Crystal record: VTa2Mo (P4/mmm)

VTa2Mo was derived from TiTa2Mo (P4/mmm) by replacing Ti by V.

Our DFT code relaxed the cell in PBEsol, with our DFT code's soft PAW datasets, plane waves to 420 eV, Gaussian smearing of 0.1 eV. A copy was also relaxed with the machine-learned potential PET-MAD-S 1.6.

Computing times, on virtual CPUs of a shared Intel Xeon server
Method | k-points | One run
PBEsol (our DFT code) | 11×11×6 | 53 s on 1 CPU
r2SCAN (our DFT code) | 11×11×6 | 53 s on 1 CPU
HSE06 (our DFT code) | 9×9×5 | 64 s on 2 CPUs
RPA@r2SCAN (VASP) | n/a | not given
PET-MAD-S 1.6 | n/a | under 1 s on 1 CPU
One run is the wall time to compute the 4-atom cell from scratch, at fixed geometry with those k-points, plus any analysis of its bands, orbitals and charges, which differs between methods. The RPA's time for a cell covers about twenty starts of its program, on the primitive cell and several k-meshes, which count as one run.

The plasma energy is the unscreened one, from the bands' slopes on the Fermi surface, which was sampled on a fine grid of its own, and not on the k-mesh. It is not the plasmon's energy, which is shifted by transitions between bands. Among metals that have been measured, Drude fits to optical data mostly come within 10% of such values for simple and noble metals. They are up to about 40% lower for transition metals and their compounds, and lower still for strongly correlated ones. The mean over directions is a root mean square. Spin-orbit coupling can matter with Ta: in tests on metals with 5d elements, it lowered the plasma energy by 5% typically and 17% at most. The resistivity is only the part that phonons cause in a perfect, ordered crystal, by the Boltzmann equation with harmonic phonons and no thermal expansion. In tests, half of 74 compounds measured 1.1 to 2 times r2SCAN's value, or 1.2 to 2.1 times PBEsol's, in part from their defects. A quarter measured more, carbides often several times as much, and a few about a third less than was computed. Spin-orbit coupling is left out, and can matter with Ta: in tests with Ta, W, Re, Ir and Pt, leaving it out put the resistivity 4 to 36% low. The mean over directions is the inverse of the mean conductivity, and is near a polycrystal's value.

Property | Method and value
Formation energy (eV/atom) | PBEsol gives −0.083, PET-MAD-S 1.6 gives −0.134
Volume per atom (Å³) | PBEsol gives 15.83, PET-MAD-S 1.6 gives 16.41
Resistivity from phonons at 300 K (mean over directions), in μΩ cm | PBEsol gives 13.1
Drude plasma energy (mean over directions), in eV | PBEsol gives 7.61

It has no band gap in PBEsol, and the states at the Fermi level are mainly V d and Ta d. It has none in HSE06 either.

At 0 K, PBEsol finds no imaginary vibration in a supercell of 128 atoms, though N12 in the program VASP finds almost no stiffness against one strain. The RPA's numerical error is about 5 meV per atom in a crystal with a clear gap and 15 in one without, or at times three times that, so it doesn't resolve smaller differences. In RPA@r2SCAN (VASP), at the PBEsol geometry and so with some strain energy, this crystal's formation energy from the elements is −0.073 eV/atom.

data_VTa2Mo
_symmetry_space_group_name_H-M 'P4/mmm'
_symmetry_Int_Tables_number 123
_cell_length_a 3.165
_cell_length_b 3.165
_cell_length_c 6.324
_cell_angle_alpha 90
_cell_angle_beta 90
_cell_angle_gamma 90
loop_
_atom_site_label
_atom_site_fract_x
_atom_site_fract_y
_atom_site_fract_z
V1 0 0 0
Mo1 0 0 0.5
Ta1 0.5 0.5 0.2479